Monoclinic Ti4S7Te from first principles

Ti4S7Te was modelled from Mo4S7Te (Pm; itself made from MoS2 by substitution) by replacing Mo by Ti.

The geometry is from PBE+D3(BJ) (VASP, 450 eV cutoff) under symmetry constraints.

Computing times, on virtual CPUs of a shared server
Method | k-points | One run
PBE+D3(BJ) (VASP) | 6×9×3 | 4.2 min on 2 CPUs
One run is the wall time to compute the 12-atom cell from scratch, at fixed geometry with those k-points, plus any analysis of its bands, orbitals and charges, which differs between methods.

The density of states is a broadened average over interpolated bands, and can be 20% or more from the value at the Fermi level itself. The formation energy's elemental references include the S8 molecule.

Monoclinic, Pm (No. 6), with a = 5.812 Å, b = 3.292 Å, c = 12.144 Å, β = 90.3°
S 1b (0.831, 1/2, 0.3640), 1b (0.169, 1/2, 0.6405), 1b (0.831, 1/2, 0.1180), 1b (0.169, 1/2, 0.8896), 1a (1/3, 0, 0.3673), 1a (0.327, 0, 0.1204), 1a (0.667, 0, 0.8803)
Ti 1b (0.850, 1/2, 0.7714), 1b (0.163, 1/2, 0.2466), 1a (0.332, 0, 0.7646), 1a (0.662, 0, 0.2374)
Te 1a (0.666, 0, 0.5999)

Property | PBE+D3(BJ)
Formation energy (eV/atom) | −1.188
Volume per atom (Å³) | 19.37
Density of states within 0.4 eV of E_F (states/eV per atom) | 0.45

It has no band gap in PBE+D3(BJ), and the states at the Fermi level are mainly Ti d and S p.